Magnetic moments of Rb2Fe3Ge5O14 (P-1)

The starting structure is that of K2Cu3Ge5O14 (P-1), with Cu replaced by Fe, and K replaced by Rb.

Method
VASP relaxed the atoms and the lattice in PBE+U, with PBE PAW potentials (O, Fe_pv, Ge_d, Rb_sv), a 520 eV cutoff, Gaussian smearing of 0.05 eV, U = 5.3 eV on Fe d and 4×3×3 k-points along the computed cell's own vectors. r2SCAN was run once at that geometry, with no U, from the same starting spins. The spins are collinear and spin–orbit coupling is left out, so no moment has an orbital part. An atom's moment is the part within a sphere round it, so the atoms' moments needn't add up to the cell's. In a test, such moments on V to Ni lay typically 0.2 to 0.4 μB from measured ordered moments. In a test, a search of spin orders like the one below ended with antiparallel spins for three in four known antiferromagnets, and with parallel ones for seven in eight ferromagnets.

Computing times, on virtual CPUs of a shared Intel Xeon server
Method | k-points | Work | Runs | Total CPU time
PBE+U (VASP) | 4×3×3 | 1 cell of 24 atoms, relaxed | 11 | 52 h
r2SCAN (VASP) | 4×3×3 | 1 cell of 24 atoms, fixed geometry | 1 | 2.7 h
A total includes any relaxation, mostly from another method's geometry, and further runs for band edges, spin states, other properties or references, whose cells and meshes can differ.

The PBE+U formation energy is against the pure elements, each relaxed by the same method but with no U on Fe. It includes the fitted corrections of Wang et al. (2021) that the Materials Project uses: −0.687 eV for each O and −2.256 eV for each Fe. In a test on known compounds, such values lay typically 0.05 eV per atom from measured enthalpies, and over 0.18 in one case of ten. It doesn't show whether the crystal is stable against other compounds.

Structure
The crystal is triclinic (P-1). Its 24-atom cell in JSON:
{"lattice_angstrom": [[6.236, -0.3417, -0.1886], [0.9321, 7.1566, -0.2236], [2.2908, 0.4605, 7.5766]], "species": ["O", "O", "O", "O", "O", "O", "O", "O", "O", "O", "O", "O", "O", "O", "Fe", "Fe", "Fe", "Ge", "Ge", "Ge", "Ge", "Ge", "Rb", "Rb"], "fractional": [[0.9092, 0.2406, 0.4488], [0.4307, 0.8335, 0.2254], [0.2281, 0.5004, 0.2565], [0.2234, 0.1647, 0.112], [0.6118, 0.8216, 0.5633], [0.0513, 0.1771, 0.7728], [0.3882, 0.1784, 0.4367], [0.0908, 0.7594, 0.5512], [0.9487, 0.8229, 0.2272], [0.7766, 0.8353, 0.888], [0.5693, 0.1665, 0.7746], [0.7719, 0.4996, 0.7435], [0.6805, 0.119, 0.0959], [0.3195, 0.881, 0.9041], [0.3479, 0.0201, 0.6656], [0.0, 0.0, 0.0], [0.6521, 0.9799, 0.3344], [0.1694, 0.7392, 0.3144], [0.8306, 0.2608, 0.6856], [0.8045, 0.7421, 0.6817], [0.1955, 0.2579, 0.3183], [0.5, 0.0, 0.0], [0.7218, 0.4955, 0.1654], [0.2782, 0.5045, 0.8346]]}

Spin moments in μB, in the same order of atoms:
PBE+U: 0.00 −0.02 0.00 0.02 0.01 0.04 0.00 0.01 0.00 0.02 0.02 0.00 0.00 0.04 3.73 3.74 −3.72 0.00 0.02 0.00 0.00 0.00 0.00 0.00
r2SCAN: −0.01 −0.04 0.00 0.03 0.01 0.08 0.00 0.01 0.01 0.03 0.04 0.01 0.00 0.09 3.61 3.69 −3.60 0.00 0.02 0.00 0.01 −0.01 0.00 0.00

Results
Net spin moment of the 24-atom cell: PBE+U gives 4.00 μB, r2SCAN gives 4.05 μB
Formation energy: PBE+U gives −1.997 eV/atom
Volume: PBE+U gives 14.35 Å³ per atom

In PBE+U the state given has antiparallel spins that don't cancel, and a gap at the computed k-points. Its spins started with sizes of 5 μB on Fe. The crystal was first relaxed from a start with parallel spins, and two other patterns of signs were then tried at that geometry. The lower lay 12 meV per atom of Fe below the first state, so it was relaxed in its turn and is the one given. The first had parallel spins, with a net moment of 12.00 μB for this cell. An order that wasn't tried may lie lower. The relaxation kept the symmetry of the atoms and their starting spins. Any distortions of under 0.02 Å were then averaged out.